Crystal record: Sc2YGa3N6 (Pm)

This crystal was built from Sc2InGa3N6 (Pm; itself made from ScN by substitution) by replacing In by Y.

How was it computed?
VASP relaxed the cell in PBEsol, with PBE PAW potentials (N, Sc_sv, Ga_d, Y_sv), a 520 eV cutoff, Gaussian smearing of 0.02 eV. A copy was also relaxed with the machine-learned potential MACE-MPA-0.

Computing times, on virtual CPUs of a shared server
Method | k-points | One run
PBEsol (VASP) | 5×8×3 | 5.4 min on 2 CPUs
MACE-MPA-0 | n/a | under 1 s on 1 CPU
One run is the wall time to compute the 12-atom cell from scratch, at fixed geometry with those k-points, plus any analysis of its bands, orbitals and charges, which differs between methods.

A machine-learned potential finds that this structure, once disturbed, distorts and gains at least 24 meV per atom.

Where are the atoms?
The crystal is monoclinic, Pm (No. 6), with a = 5.515 Å, b = 3.137 Å, c = 7.563 Å, β = 91.1°. Its sites are N 1a (0.675, 0, 0.152), 1b (0.144, 1/2, 0.154), 1a (0.997, 0, 0.505), 1b (0.815, 1/2, 0.831), 1b (0.513, 1/2, 0.514), 1a (0.327, 0, 0.850); Sc 1b (0.165, 1/2, 0.687), 1b (0.835, 1/2, 0.332); Ga 1a (0.995, 0, 0.007), 1b (0.514, 1/2, 0.984), 1a (0.683, 0, 0.658); Y 1a (0.336, 0, 0.326).

What is known of its stability?
At 0 K, MACE-MPA-0 finds it unstable, with imaginary vibration at the zone centre (down to 159i cm⁻¹).

What does the calculation predict?
Band gap (eV): PBEsol gives 1.06
Formation energy (eV/atom): PBEsol gives −1.035, MACE-MPA-0 gives −0.912
Volume per atom (Å³): PBEsol gives 10.90, MACE-MPA-0 gives 11.30
Harmonic-mean electron mass (m_e): PBEsol gives 0.342

In PBEsol the gap is indirect; the valence edge is mainly N p; the conduction edge is mainly Sc d, Ga s and Y d.